Tetragonal Cu2CoNi9O16 from first principles

The starting structure is that of Co9Cu3O16 (C222), with Co replaced by Ni, and the Cu on one of its sites replaced by Co.

VASP relaxed the atoms and the lattice in PBE+U, with PBE PAW potentials (O, Co, Ni_pv, Cu), a 520 eV cutoff, Gaussian smearing of 0.05 eV, U = 3.32 eV on Co d, U = 6.2 eV on Ni d and 4×4×3 k-points along the computed cell's own vectors. r2SCAN was run once at that geometry, with no U, from the same starting spins. The spins are collinear and spin–orbit coupling is left out, so no moment has an orbital part. An atom's moment is the part within a sphere round it, so the atoms' moments needn't add up to the cell's. In a test, such moments on V to Ni lay typically 0.2 to 0.4 μB from measured ordered moments. In a test, a search of spin orders like the one below ended with antiparallel spins for three in four known antiferromagnets, and with parallel ones for seven in eight ferromagnets.

Computing times, on virtual CPUs of a shared Intel Xeon server
Method | k-points | Work | Runs | Total CPU time
PBE+U (VASP) | 4×4×3 | 1 cell of 28 atoms, relaxed | 31 | 45 h
r2SCAN (VASP) | 4×4×3 | 1 cell of 28 atoms, fixed geometry | 1 | 1.7 h
A total includes any relaxation, mostly from another method's geometry, and further runs for band edges, spin states, other properties or references, whose cells and meshes can differ.

In a metal, r2SCAN tends to overstate moments. The PBE+U formation energy is against the pure elements, each relaxed by the same method but with no U on Co or Ni. It includes the fitted corrections of Wang et al. (2021) that the Materials Project uses: −0.687 eV for each O, −1.638 eV for each Co and −2.541 eV for each Ni. In a test on known compounds, such values lay typically 0.05 eV per atom from measured enthalpies, and over 0.18 in one case of ten. It doesn't show whether the crystal is stable against other compounds.

Property | Method and value
Net spin moment of the 28-atom cell | PBE+U gives 1.00 μB, r2SCAN gives 1.01 μB
Formation energy | PBE+U gives −1.053 eV/atom
Volume | PBE+U gives 10.13 Å³ per atom

In PBE+U the state given has antiparallel spins that don't cancel, and no gap or one of under 0.1 eV. Its spins started with sizes of 4 μB on Co, 3 μB on Ni and 1 μB on Cu. The crystal was first relaxed from a start with parallel spins, and two other patterns of signs were then tried at that geometry. The lower lay 87 meV per atom of Co, Cu or Ni below the first state, so it was relaxed in its turn and is the one given. The first had antiparallel spins that don't cancel, with a net moment of 15.00 μB for this cell. An order that wasn't tried may lie lower. The relaxation kept the symmetry of the atoms and their starting spins. Any distortions of under 0.02 Å were then averaged out. The crystal started in the space group C222 and ended in P-4m2. That change may belong to this one state at 0 K, and need not be seen in a sample.

The crystal is tetragonal (P-4m2). Its 28-atom cell in fractional coordinates:
a, b, c = 5.853, 5.853, 8.274 Å; α, β, γ = 90°, 90°, 90°
O 0.2587 0 0.8719
O 0.7413 0 0.8719
O 0.7335 0.5 0.8837
O 0.2665 0.5 0.8837
O 0.5 0.2665 0.1163
O 0.5 0.7335 0.1163
O 0 0.2587 0.1281
O 0 0.7413 0.1281
O 0.7635 0.5 0.3681
O 0.2365 0.5 0.3681
O 0.7678 0 0.3824
O 0.2322 0 0.3824
O 0 0.2322 0.6176
O 0 0.7678 0.6176
O 0.5 0.7635 0.6319
O 0.5 0.2365 0.6319
Co 0 0 0
Ni 0.5 0.7499 0.8753
Ni 0.5 0.2501 0.8753
Ni 0.7499 0.5 0.1247
Ni 0.2501 0.5 0.1247
Ni 0 0.2499 0.3748
Ni 0 0.7501 0.3748
Ni 0.5 0.5 0.5
Ni 0.7501 0 0.6252
Ni 0.2499 0 0.6252
Cu 0 0.5 0.7498
Cu 0.5 0 0.2502

Spin moments in μB, in the same order of atoms:
PBE+U: −0.26 −0.26 −0.27 −0.27 −0.27 −0.27 −0.26 −0.26 −0.21 −0.21 −0.28 −0.28 −0.28 −0.28 −0.21 −0.21 −3.00 1.54 1.54 1.54 1.54 1.53 1.53 −2.03 1.53 1.53 −0.75 −0.75
r2SCAN: −0.16 −0.16 −0.11 −0.11 −0.11 −0.11 −0.16 −0.16 −0.13 −0.13 −0.11 −0.11 −0.11 −0.11 −0.13 −0.13 −2.86 1.15 1.15 1.15 1.15 1.14 1.14 −1.78 1.14 1.14 −0.64 −0.64